Computed properties of Ti3Co2NiSi3 (P3m1)

This crystal was derived from Hf3Co2NiSi3 (P3m1; itself made from CoSi2 by substitution) by replacing Hf by Ti.

Structure relaxed by r2SCAN in the program VASP. Relaxed separately: PBEsol (VASP), the machine-learned potential MACE-MPA-0 and BEEF-vdW (VASP).

Computing times, on virtual CPUs of a shared Intel Xeon server
Method | k-points | One run
r2SCAN (VASP) | 10×10×3 | not given
r2SCAN (GPAW) | 10×10×3 | 3.1 min on 6 CPUs
PBEsol (VASP) | 10×10×3 | not given
BEEF-vdW (VASP) | 10×10×3 | not given
r2SCAN+rVV10 (VASP) | 10×10×3 | not given
MACE-MPA-0 | n/a | under 1 s on 1 CPU
One run is the wall time to compute the 9-atom cell from scratch, at fixed geometry with those k-points, plus any analysis of its bands, orbitals and charges, which differs between methods.

The properties listed below are for a state with no moment on Co or Ni. BEEF-vdW is a GGA with nonlocal correlation for dispersion forces, fitted with surface chemistry in mind. The density of states is a broadened average over interpolated bands, and can be 20% or more from the value at the Fermi level itself.

Property | Method and value
Formation energy (eV/atom) | r2SCAN gives −0.459, PBEsol gives −0.535, MACE-MPA-0 gives −0.443, BEEF-vdW gives −0.417
Volume per atom (Å³) | r2SCAN gives 14.31, PBEsol gives 14.10, MACE-MPA-0 gives 14.49, BEEF-vdW gives 14.62
Bulk modulus (GPa) | MACE-MPA-0 gives 144
Density of states at E_F (states/eV per atom) | r2SCAN gives 0.59, PBEsol gives 0.69, BEEF-vdW gives 0.68

It has no band gap in r2SCAN.

At 0 K, MACE-MPA-0 finds no imaginary vibration in a supercell of 36 atoms.

{"space_group": "P3m1 (No. 156)", "abc_angstrom": [3.832, 3.832, 10.129], "angles": [90, 90, 120], "sites": [["Si", "1c", 0.6667, 0.3333, 0.0928], ["Si", "1b", 0.3333, 0.6667, 0.4088], ["Si", "1b", 0.3333, 0.6667, 0.9225], ["Co", "1c", 0.6667, 0.3333, 0.3296], ["Co", "1b", 0.3333, 0.6667, 0.6688], ["Ni", "1a", 0, 0, 0.0028], ["Ti", "1a", 0, 0, 0.7602], ["Ti", "1a", 0, 0, 0.2559], ["Ti", "1c", 0.6667, 0.3333, 0.5585]]}